Relaxed structures: CdSnPSb

In CdSnPSb, one Sn atom in 10 was replaced by Si or Ga. All runs used one cell of 40 atoms, in which the atoms and the lattice relaxed.

CdSnPSb (P1), relaxed in r2SCAN (our DFT code):
40
Lattice="-8.735 4.4265 6.0916 -4.3144 -8.8525 6.0947 4.5274 8.8529 6.1025" pbc="T T T"
Cd -2.154 -1.314 3.041
P -1.963 -3.371 4.572
Sb -1.943 1.075 4.568
Sb 2.478 5.502 4.572
Cd -4.31 -7.539 6.088
Sn -4.004 -3.433 6.097
Sn 0.417 0.993 6.101
Cd -4.31 1.313 6.088
Sn -4.004 5.419 6.097
Cd 0.11 5.74 6.092
P -4.121 -5.481 7.619
P -8.542 -1.055 7.616
Sb -4.101 -1.074 7.616
Sb -8.522 3.352 7.612
P -4.121 3.372 7.62
Sb 0.32 3.352 7.619
Sb -4.101 7.778 7.616
P 0.3 7.798 7.624
Sn -6.162 -5.419 9.144
Cd -6.469 -1.314 9.136
Sn -1.741 -0.993 9.148
Cd -2.048 3.113 9.139
Sn -6.162 3.434 9.145
Cd -6.469 7.539 9.136
Sn -1.741 7.86 9.148
Sb -10.678 -3.351 10.659
P -6.277 -3.371 10.667
Sb -6.257 1.076 10.663
P -1.856 1.056 10.671
P -6.277 5.482 10.668
Sb -1.836 5.502 10.667
P -1.856 9.908 10.672
Sn -3.897 0.993 12.196
Cd -8.625 1.313 12.183
Cd -4.204 5.74 12.187
Sn -3.897 9.846 12.196
P -8.435 3.372 13.715
Sb -3.995 3.352 13.714
Cd -6.362 3.113 15.234
Sn -6.055 7.86 15.243

CdSnPSb (P1), relaxed in PBEsol (our DFT code):
40
Lattice="-8.6809 4.3976 6.048 -4.2851 -8.7946 6.0546 4.506 8.7948 6.0686" pbc="T T T"
Cd -2.146 -1.314 3.017
P -1.932 -3.334 4.542
Sb -1.941 1.046 4.541
Sb 2.455 5.444 4.548
Cd -4.287 -7.482 6.045
Cd -4.287 1.313 6.045
Sn -3.974 -3.407 6.059
Sn 0.421 0.99 6.066
Sn -3.975 5.388 6.059
Cd 0.109 5.71 6.052
P -4.076 -5.46 7.569
P -8.471 -1.062 7.562
Sb -4.085 -1.046 7.569
P -4.076 3.335 7.569
Sb -8.48 3.352 7.562
Sb 0.311 3.352 7.576
Sb -4.085 7.749 7.569
P 0.32 7.733 7.576
Sn -6.118 -5.388 9.086
Cd -6.431 -1.314 9.072
Sn -1.723 -0.99 9.093
Cd -2.035 3.084 9.079
Sn -6.118 3.407 9.086
Cd -6.431 7.481 9.072
Sn -1.723 7.805 9.093
Sb -10.622 -3.351 10.589
P -6.217 -3.334 10.597
Sb -6.226 1.047 10.596
P -1.821 1.063 10.604
Sb -1.83 5.444 10.603
P -6.217 5.461 10.597
P -1.821 9.858 10.604
Sn -3.864 0.99 12.121
Cd -8.572 1.313 12.1
Cd -4.176 5.71 12.107
Sn -3.864 9.785 12.121
P -8.361 3.335 13.624
Sb -3.974 3.352 13.63
Cd -6.32 3.084 15.134
Sn -6.008 7.805 15.148

CdSnPSb (P1), relaxed in HSE06 (our DFT code):
40
Lattice="-8.7236 4.4228 6.0734 -4.3052 -8.8437 6.0804 4.5314 8.8449 6.099" pbc="T T T"
Cd -2.148 -1.305 3.033
P -1.963 -3.37 4.564
Sb -1.93 1.084 4.559
Sb 2.488 5.506 4.568
Cd -4.3 -7.539 6.074
Sn -3.998 -3.433 6.083
Sn 0.42 0.989 6.092
Cd -4.3 1.306 6.075
Sn -3.998 5.412 6.084
Cd 0.118 5.728 6.084
P -4.115 -5.473 7.604
P -8.533 -1.05 7.597
Sb -4.083 -1.083 7.6
Sb -8.502 3.34 7.592
Sb 0.335 3.34 7.609
P -4.115 3.372 7.605
Sb -4.083 7.762 7.601
P 0.303 7.794 7.614
Sn -6.151 -5.41 9.123
Cd -6.453 -1.305 9.115
Sn -1.733 -0.988 9.132
Cd -2.035 3.117 9.123
Sn -6.151 3.434 9.124
Cd -6.453 7.54 9.116
Sn -1.733 7.857 9.133
P -6.268 -3.369 10.645
Sb -10.654 -3.338 10.631
Sb -6.235 1.084 10.64
P -6.268 5.475 10.646
Sb -1.817 5.507 10.649
P -1.85 1.053 10.654
P -1.85 9.897 10.655
Sn -3.885 0.99 12.173
Cd -8.606 1.306 12.156
Cd -4.187 5.728 12.165
Sn -3.885 9.834 12.174
Sb -3.97 3.34 13.69
P -8.42 3.372 13.687
Cd -6.34 3.118 15.205
Sn -6.038 7.857 15.214

CdSnPSb (P1), relaxed in PBE0 (VASP):
40
Lattice="-8.6824 4.4028 6.0655 -4.2835 -8.8023 6.0735 4.5124 8.8039 6.0953" pbc="T T T"
Cd -2.135 -1.297 3.03
P -1.953 -3.355 4.559
Sb -1.923 1.077 4.555
Sb 2.475 5.478 4.565
Cd -4.28 -7.504 6.067
Sn -3.979 -3.418 6.076
Sn 0.42 0.984 6.086
Cd -4.28 1.299 6.068
Sn -3.979 5.385 6.077
Cd 0.118 5.7 6.079
P -4.093 -5.446 7.596
Sb -4.063 -1.075 7.592
P -8.491 -1.044 7.587
Sb -8.461 3.327 7.583
Sb 0.335 3.326 7.602
P -4.093 3.357 7.598
Sb -4.063 7.728 7.593
P 0.305 7.759 7.608
Sn -6.118 -5.383 9.113
Cd -6.419 -1.296 9.104
Sn -1.72 -0.982 9.124
Cd -2.02 3.105 9.115
Sn -6.118 3.42 9.114
Cd -6.419 7.507 9.106
Sn -1.72 7.821 9.125
P -6.237 -3.354 10.633
Sb -10.605 -3.324 10.619
P -1.839 1.048 10.644
Sb -6.207 1.078 10.63
P -6.238 5.449 10.634
Sb -1.809 5.479 10.64
P -1.84 9.851 10.645
Cd -8.564 1.3 12.143
Sn -3.864 0.984 12.161
Cd -4.166 5.701 12.153
Sn -3.865 9.788 12.162
Sb -3.948 3.327 13.677
P -8.377 3.358 13.672
Cd -6.304 3.106 15.189
Sn -6.004 7.822 15.199

Si substituting for Sn in CdSnPSb (P1), 1 in 10, relaxed in r2SCAN (our DFT code):
40
Lattice="-8.6911 4.399 6.0312 -4.2933 -8.8229 6.0519 4.5182 8.8115 6.0515" pbc="T T T"
Cd -2.116 -1.25 3.007
P -1.957 -3.347 4.499
Sb -1.986 1.101 4.578
Sb 2.494 5.456 4.572
Sn -3.971 -3.43 6.049
Sn 0.444 0.927 5.986
Cd 0.105 5.712 6.043
Cd -4.278 -7.551 6.12
Cd -4.331 1.321 6.148
Sn -4.035 5.379 6.103
P -8.527 -1.106 7.51
Sb 0.305 3.286 7.507
P 0.328 7.787 7.528
P -4.082 -5.459 7.593
Sb -4.091 -1.1 7.597
Sb -8.311 3.33 7.685
P -4.26 3.373 7.716
Cd -6.375 7.469 9.047
Sn -6.137 -5.383 9.088
Cd -6.492 -1.3 9.079
Sn -1.708 -1.026 9.081
Cd -2.055 3.046 9.059
Si -6.105 3.437 9.063
Sn -1.694 7.836 9.068
Sb -6.198 1.227 10.415
P -6.227 5.281 10.42
Sb -1.787 5.457 10.541
P -6.288 -3.351 10.625
Sb -10.648 -3.349 10.579
P -1.798 1.014 10.608
P -1.82 9.869 10.603
Sn -3.89 1.001 12.045
Cd -8.54 1.309 11.985
Cd -4.189 5.66 11.995
Sn -3.843 9.813 12.14
Sb -8.331 -1.032 13.569
P -8.371 3.315 13.576
Sb -3.961 3.335 13.589
Cd -6.313 3.082 15.108
Sn -6.041 7.801 15.09

Si substituting for Sn in CdSnPSb (P1), 1 in 10, relaxed in PBEsol (our DFT code):
40
Lattice="-8.6327 4.3683 5.9983 -4.2632 -8.7569 6.0174 4.489 8.7478 6.022" pbc="T T T"
Cd -2.103 -1.244 2.988
P -1.925 -3.306 4.471
Sb 2.461 5.389 4.549
Sb -1.987 1.076 4.559
Sn -3.937 -3.397 6.017
Sn 0.444 0.931 5.958
Cd 0.1 5.679 6.011
Cd -4.253 -7.484 6.084
Cd -4.309 1.329 6.114
Sn -4.001 5.348 6.071
P -8.459 -1.112 7.464
Sb 0.286 3.288 7.474
P 0.345 7.717 7.489
P -4.034 -5.429 7.551
Sb -4.079 -1.066 7.557
Sb -8.265 3.326 7.641
P -4.213 3.341 7.674
Sn -6.089 -5.345 9.039
Cd -6.456 -1.297 9.025
Sn -1.695 -1.025 9.034
Cd -2.048 3.012 9.012
Si -6.061 3.411 9.013
Cd -6.332 7.401 8.997
Sn -1.677 7.771 9.024
Sb -6.165 1.201 10.355
P -6.17 5.254 10.367
Sb -10.587 -3.344 10.523
Sb -1.785 5.393 10.491
P -1.791 9.809 10.546
P -6.227 -3.309 10.563
P -1.769 1.016 10.553
Cd -8.483 1.313 11.917
Cd -4.167 5.629 11.928
Sn -3.86 1 11.983
Sn -3.816 9.745 12.075
Sb -8.283 -0.998 13.497
P -8.299 3.283 13.502
Sb -3.944 3.334 13.52
Cd -6.275 3.052 15.025
Sn -5.998 7.743 15.013

Si substituting for Sn in CdSnPSb (P1), 1 in 10, relaxed in HSE06 (our DFT code):
40
Lattice="-8.6811 4.3955 6.014 -4.2851 -8.814 6.0379 4.5217 8.8035 6.0476" pbc="T T T"
Cd -2.111 -1.246 2.999
P -1.957 -3.347 4.492
Sb -1.972 1.106 4.568
Sb 2.504 5.461 4.567
Sn -3.967 -3.428 6.036
Sn 0.446 0.925 5.978
Cd 0.111 5.699 6.033
Cd -4.27 -7.547 6.102
Cd -4.323 1.317 6.13
Sn -4.03 5.373 6.089
P -8.517 -1.1 7.493
Sb 0.322 3.276 7.498
P 0.33 7.782 7.517
P -4.078 -5.45 7.576
Sb -4.073 -1.104 7.58
Sb -8.294 3.32 7.661
P -4.252 3.374 7.698
Cd -2.043 3.054 9.043
Si -6.098 3.433 9.044
Cd -6.365 7.469 9.028
Sn -6.126 -5.376 9.068
Cd -6.473 -1.294 9.058
Sn -1.701 -1.02 9.065
Sn -1.687 7.83 9.053
Sb -6.179 1.232 10.398
P -6.22 5.278 10.403
Sb -1.77 5.461 10.527
P -6.28 -3.352 10.603
Sb -10.626 -3.337 10.552
P -1.796 1.014 10.589
P -1.815 9.857 10.583
Sn -3.879 1 12.024
Cd -8.526 1.301 11.962
Cd -4.175 5.651 11.976
Sn -3.832 9.802 12.118
Sb -8.308 -1.041 13.544
P -8.359 3.317 13.548
Sb -3.938 3.325 13.567
Cd -6.294 3.086 15.078
Sn -6.023 7.797 15.063

Si substituting for Sn in CdSnPSb (P1), 1 in 10, relaxed in PBE0 (VASP):
40
Lattice="-8.6393 4.3752 6.0068 -4.2633 -8.772 6.0315 4.5027 8.7622 6.0447" pbc="T T T"
Cd -2.098 -1.236 2.996
P -1.948 -3.332 4.487
Sb -1.965 1.099 4.566
Sb 2.491 5.433 4.565
Sn -3.947 -3.413 6.029
Sn 0.446 0.92 5.973
Cd 0.111 5.672 6.029
Cd -4.25 -7.512 6.097
Cd -4.302 1.311 6.126
Sn -4.011 5.346 6.083
P -8.475 -1.094 7.484
Sb 0.322 3.263 7.491
P 0.333 7.747 7.512
P -4.055 -5.423 7.57
Sb -4.054 -1.097 7.572
Sb -8.255 3.307 7.652
P -4.23 3.36 7.691
Cd -2.029 3.039 9.034
Si -6.066 3.419 9.035
Cd -6.329 7.436 9.021
Sn -1.673 7.793 9.046
Sn -6.092 -5.349 9.059
Cd -6.44 -1.284 9.05
Sn -1.688 -1.014 9.056
Sb -6.15 1.224 10.39
P -6.19 5.252 10.392
Sb -10.577 -3.323 10.541
Sb -1.762 5.432 10.519
P -6.249 -3.336 10.593
P -1.784 1.008 10.58
P -1.803 9.809 10.575
Sn -3.857 0.995 12.014
Cd -8.484 1.295 11.95
Cd -4.154 5.625 11.965
Sn -3.81 9.755 12.106
Sb -8.264 -1.033 13.53
P -8.315 3.302 13.535
Sb -3.915 3.313 13.555
Sn -5.989 7.762 15.049
Cd -6.258 3.073 15.065

Ga substituting for Sn in CdSnPSb (P1), 1 in 10, relaxed in r2SCAN (our DFT code):
40
Lattice="-8.698 4.4213 6.0508 -4.2778 -8.8043 6.0527 4.5102 8.8123 6.0866" pbc="T T T"
Cd -2.103 -1.274 2.974
P -1.932 -3.334 4.525
Sb -1.952 1.069 4.569
Sb 2.478 5.463 4.567
Sn 0.457 0.972 6.033
Cd -4.297 -7.559 6.101
Sn -3.968 -3.415 6.058
Cd -4.309 1.357 6.106
Sn -3.997 5.373 6.108
Cd 0.107 5.71 6.067
P -4.077 -5.463 7.582
P -8.498 -1.051 7.553
Sb -4.082 -1.063 7.583
Sb 0.314 3.316 7.575
P 0.307 7.769 7.584
Sb -8.346 3.353 7.675
P -4.197 3.374 7.665
Sn -6.125 -5.38 9.096
Cd -6.455 -1.245 9.123
Sn -1.713 -0.986 9.101
Cd -2.072 3.09 9.068
Ga -6.094 3.477 9.099
Cd -6.425 7.485 9.105
Sn -1.729 7.836 9.112
Sb -6.201 1.215 10.482
P -6.235 5.379 10.534
Sb -10.629 -3.324 10.615
P -6.248 -3.329 10.612
P -1.825 1.058 10.626
Sb -1.818 5.468 10.613
P -1.837 9.883 10.634
Sn -3.911 0.998 12.091
Cd -8.519 1.319 12.051
Cd -4.22 5.733 12.078
Sn -3.874 9.858 12.176
Sb -8.358 -1.036 13.619
P -8.377 3.357 13.621
Sb -3.954 3.356 13.62
Cd -6.311 3.126 15.147
Sn -6.028 7.838 15.163

Ga substituting for Sn in CdSnPSb (P1), 1 in 10, relaxed in PBEsol (our DFT code):
40
Lattice="-8.6287 4.3862 6.0172 -4.2435 -8.7338 6.0188 4.4761 8.7426 6.0552" pbc="T T T"
Cd -2.092 -1.272 2.957
P -1.902 -3.294 4.499
Sb -1.953 1.039 4.549
Sb 2.446 5.398 4.544
Sn -3.934 -3.383 6.026
Sn 0.454 0.969 6.003
Cd 0.104 5.677 6.031
Cd -4.268 -7.491 6.068
Cd -4.279 1.357 6.071
Sn -3.962 5.335 6.077
P -4.029 -5.432 7.54
P -8.416 -1.052 7.51
Sb -4.064 -1.034 7.542
Sb 0.302 3.312 7.534
P 0.319 7.696 7.544
Sb -8.287 3.346 7.641
P -4.15 3.338 7.627
Sn -6.075 -5.344 9.047
Cd -2.051 3.052 9.017
Cd -6.407 -1.25 9.069
Sn -1.697 -0.983 9.052
Ga -6.038 3.449 9.051
Cd -6.375 7.416 9.053
Sn -1.715 7.768 9.066
Sb -6.163 1.191 10.413
P -6.17 5.345 10.478
Sb -10.558 -3.318 10.56
P -6.183 -3.292 10.553
P -1.794 1.06 10.57
Sb -1.815 5.401 10.557
P -1.807 9.817 10.577
Sn -3.881 0.994 12.025
Cd -8.451 1.319 11.98
Cd -4.187 5.703 12.011
Sn -3.841 9.788 12.113
Sb -8.305 -1.004 13.544
P -8.293 3.317 13.546
Sb -3.931 3.352 13.542
Cd -6.259 3.093 15.062
Sn -5.977 7.771 15.085

Ga substituting for Sn in CdSnPSb (P1), 1 in 10, relaxed in HSE06 (our DFT code):
40
Lattice="-8.6878 4.4225 6.0358 -4.2648 -8.793 6.039 4.5139 8.8053 6.0913" pbc="T T T"
Cd -2.099 -1.268 2.965
P -1.929 -3.332 4.518
Sb -1.935 1.074 4.562
Sb 2.488 5.466 4.569
Sn -3.961 -3.409 6.047
Sn 0.46 0.975 6.033
Cd -4.288 -7.552 6.082
Cd -4.3 1.355 6.087
Sn -3.99 5.37 6.097
Cd 0.111 5.703 6.064
P -8.488 -1.04 7.539
P -4.068 -5.453 7.567
Sb -4.058 -1.064 7.568
Sb 0.335 3.311 7.574
P -4.182 3.374 7.647
Sb -4.062 7.755 7.559
P 0.309 7.767 7.582
Sb -8.329 3.348 7.652
Sn -6.111 -5.369 9.078
Cd -6.435 -1.233 9.103
Sn -1.703 -0.978 9.092
Cd -2.058 3.1 9.059
Ga -6.082 3.481 9.087
Cd -6.416 7.492 9.091
Sn -1.722 7.834 9.106
Sb -6.18 1.218 10.474
P -6.224 5.387 10.527
Sb -10.6 -3.309 10.592
P -6.232 -3.324 10.591
P -1.818 1.06 10.613
Sb -1.798 5.475 10.608
P -1.832 9.875 10.625
Cd -8.505 1.321 12.036
Sn -3.896 1 12.078
Cd -4.204 5.73 12.071
Sn -3.864 9.853 12.164
Sb -3.925 3.349 13.607
P -8.361 3.366 13.603
Cd -6.289 3.136 15.126
Sn -6.009 7.84 15.149
